Computed properties of MnNi5 (P-62m)

The starting structure is a calculated one from the Alexandria database (agm003198120).

Our DFT code relaxed the cell in PBEsol, with our DFT code's soft PAW datasets, plane waves to 420 eV, Gaussian smearing of 0.1 eV. A copy was also relaxed with the hybrid HSE06 (our DFT code) and the machine-learned potential PET-OMat-S.

Computing times, on virtual CPUs of a shared AMD EPYC server
Method | k-points | One run
PBEsol (our DFT code) | 9×9×9 | 72 s on 1 CPU
HLE17 (VASP) | 9×9×9 | not given
r2SCAN (our DFT code) | 9×9×9 | 54 s on 1 CPU
HSE06 (our DFT code) | 7×7×7 | 2.2 min on 8 CPUs
RPA@PBEsol (VASP) | n/a | not given
PET-OMat-S | n/a | under 1 s on 1 CPU
PBEsol+DMFT (w2dynamics) | 16×16×16 | not given
One run is the wall time to compute the 6-atom cell from scratch, at fixed geometry with those k-points, plus any analysis of its bands, orbitals and charges, which differs between methods. The RPA's time for a cell covers about twenty starts of its program, on the primitive cell and several k-meshes, which count as one run. DMFT's k-points and times are for primitive cells, which can have fewer atoms, and one run covers its bands and all the iterations of its loop.

The formation energy's elemental references include antiferromagnetic fcc Mn. HSE06 tends to make a metal's bands too wide and its moments too large, so a GGA is often nearer to measurement. Bulk MnNi5 was computed with parallel spins. At its relaxed geometry under PBEsol, the lower of two antiparallel starts ends about 20 meV per magnetic atom higher, and no other order was tried.

The crystal is hexagonal (P-62m). Its primitive cell in JSON:
{"lattice_angstrom": [[4.2817, 0.0, 0.0], [-2.1408, 3.708, 0.0], [0.0, 0.0, 4.0248]], "species": ["Mn", "Ni", "Ni", "Ni", "Ni", "Ni"], "fractional": [[0.0, 0.0, 0.0], [0.3333, 0.6667, 0.0], [0.6667, 0.3333, 0.0], [0.3408, 0.0, 0.5], [0.6592, 0.6592, 0.5], [0.0, 0.3408, 0.5]]}

At 0 K, PBEsol finds no imaginary vibration at the zone centre, though HSE06 finds it unstable, with imaginary vibration at the zone centre (down to 248i cm⁻¹). The RPA's numerical error is about 5 meV per atom in a crystal with a clear gap and 15 in one without (40 in a magnetic metal), or at times three times that, so it doesn't resolve smaller differences. Its formation energies count from magnetic elements whose own energies can be 0.1 to 0.2 eV per atom off. In RPA@PBEsol (VASP), at the PBEsol geometry and so with some strain energy, this crystal's formation energy from the elements is −0.030 eV/atom.

Property | Method and value
Formation energy (eV/atom) | PBEsol gives −0.020, PET-OMat-S gives −0.046
Spin moment per atom (μB) | PBEsol gives 0.96, HSE06 gives 1.33
Volume per atom (Å³) | PBEsol gives 10.65, PET-OMat-S gives 11.11
Bulk modulus (GPa) | PBEsol gives 201, PET-OMat-S gives 106

It has no band gap in PBEsol, and the states at the Fermi level are mainly Ni d. It has none in HSE06 either. Dynamical mean-field theory (PBEsol+DMFT in w2dynamics; U = 6 eV and J = 0.76 eV on Mn d; U = 8.5 eV and J = 0.93 eV on Ni d) describes the paramagnet at 600 K. Such results depend on U and J. The paramagnet is a metal whose carriers scatter off the localised d electrons of Mn, so no mass enhancement is given. It has unscreened d moments of up to 3.4 μB.